Relaxed structures: ZrMo2Se8

In ZrMo2Se8, every Mo atom was replaced by Cr or W. Each began in the structure of ZrMo2Se8, and the atoms and the lattice relaxed within its symmetry.

ZrMo2Se8 (P-3m1), unstable to distortion according to a learned potential, relaxed in LDA (VASP):
{"group": "P-3m1", "cell": {"a": 7.525, "c": 5.876}, "sites": [["Mo", "2d", "1/3", "2/3", 0.3543], ["Se", "2d", "1/3", "2/3", 0.7354], ["Se", "6i", 0.1597, 0.3193, 0.2677], ["Zr", "1a", 0, 0, 0]]}

ZrCr2Se8 (P-3m1), unstable to distortion according to a learned potential, relaxed in rVV10 (our DFT code):
{"group": "P-3m1", "cell": {"a": 7.438, "c": 6.189}, "sites": [["Cr", "2d", "1/3", "2/3", 0.3571], ["Se", "2d", "1/3", "2/3", 0.7075], ["Se", "6i", 0.1653, 0.3307, 0.2605], ["Zr", "1a", 0, 0, 0]]}

ZrW2Se8 (P-3m1), unstable to distortion according to a learned potential, relaxed in rVV10 (our DFT code):
{"group": "P-3m1", "cell": {"a": 7.677, "c": 6.37}, "sites": [["Se", "2d", "1/3", "2/3", 0.7035], ["Se", "6i", 0.1609, 0.3218, 0.253], ["W", "2d", "1/3", "2/3", 0.3444], ["Zr", "1a", 0, 0, 0]]}

ZrW2Se8 (P-3m1), unstable to distortion according to a learned potential, relaxed in LDA (VASP):
{"group": "P-3m1", "cell": {"a": 7.516, "c": 6.034}, "sites": [["Se", "2d", "1/3", "2/3", 0.7232], ["Se", "6i", 0.1599, 0.3197, 0.2612], ["W", "2d", "1/3", "2/3", 0.3507], ["Zr", "1a", 0, 0, 0]]}

ZrCr2Se8 (P-3m1), held on the lattice of ZrMo2Se8, relaxed in r2SCAN+D3(BJ) (our DFT code):
{"group": "P-3m1", "cell": {"a": 7.571, "c": 6.318}, "sites": [["Cr", "2d", "1/3", "2/3", 0.3309], ["Se", "2d", "1/3", "2/3", 0.6671], ["Se", "6i", 0.1685, 0.337, 0.2398], ["Zr", "1a", 0, 0, 0]]}

ZrCr2Se8 (P-3m1), held on the lattice of ZrMo2Se8, relaxed in rVV10 (our DFT code):
{"group": "P-3m1", "cell": {"a": 7.673, "c": 6.294}, "sites": [["Cr", "2d", "1/3", "2/3", 0.337], ["Se", "2d", "1/3", "2/3", 0.6814], ["Se", "6i", 0.1678, 0.3357, 0.2453], ["Zr", "1a", 0, 0, 0]]}

ZrCr2Se8 (P-3m1), held on the lattice of ZrMo2Se8, relaxed in LDA (VASP):
{"group": "P-3m1", "cell": {"a": 7.525, "c": 5.879}, "sites": [["Cr", "2d", "1/3", "2/3", 0.3447], ["Se", "2d", "1/3", "2/3", 0.7068], ["Se", "6i", 0.1675, 0.335, 0.255], ["Zr", "1a", 0, 0, 0]]}
